Relaxed structures: C11H20N2O3

In C11H20N2O3, every O atom was replaced by S, Se or Te. Each began in the structure of C11H20N2O3, and the atoms and the lattice relaxed within its symmetry.

C11H20N2O3 (P1), relaxed in rVV10:
36
Lattice="5.8941 -0.0574 -0.036 -2.0579 6.6355 0.0655 -1.1676 -0.3113 7.5496" pbc="T T T"
H 1.46 0.121 0.795
H 1.53 5.299 0.848
H 3.682 2.829 0.976
H 4.199 4.469 1.383
H 0.567 3.262 1.74
H -0.126 1.623 1.754
C 3.764 3.551 1.798
H 3.187 0.874 2.225
H 2.777 3.795 2.204
C 0.085 2.504 2.37
C -1.221 3.066 2.934
H 0.771 2.205 3.171
C 3.368 0.805 3.305
C 2.184 6.189 3.636
H 0.04 4.618 3.743
O 1.584 5.068 3.682
H 2.395 0.671 3.795
N 3.969 2.046 3.771
O -2.46 6.404 3.775
N -0.918 4.186 3.931
H -1.634 4.985 3.852
C 4.08 2.299 5.104
C -0.967 3.612 5.32
H 0.053 3.294 5.591
H -0.345 6.272 5.697
O 3.592 1.627 6.018
H 3.366 4.859 5.959
C -1.537 4.587 6.341
C -0.647 5.804 6.647
H -0.302 0.512 6.825
H 1.215 4.654 6.871
H -1.697 4.003 7.259
C 0.605 0.211 7.366
C 0.622 5.407 7.412
H 1.209 1.112 7.544
H 1.271 6.28 7.562
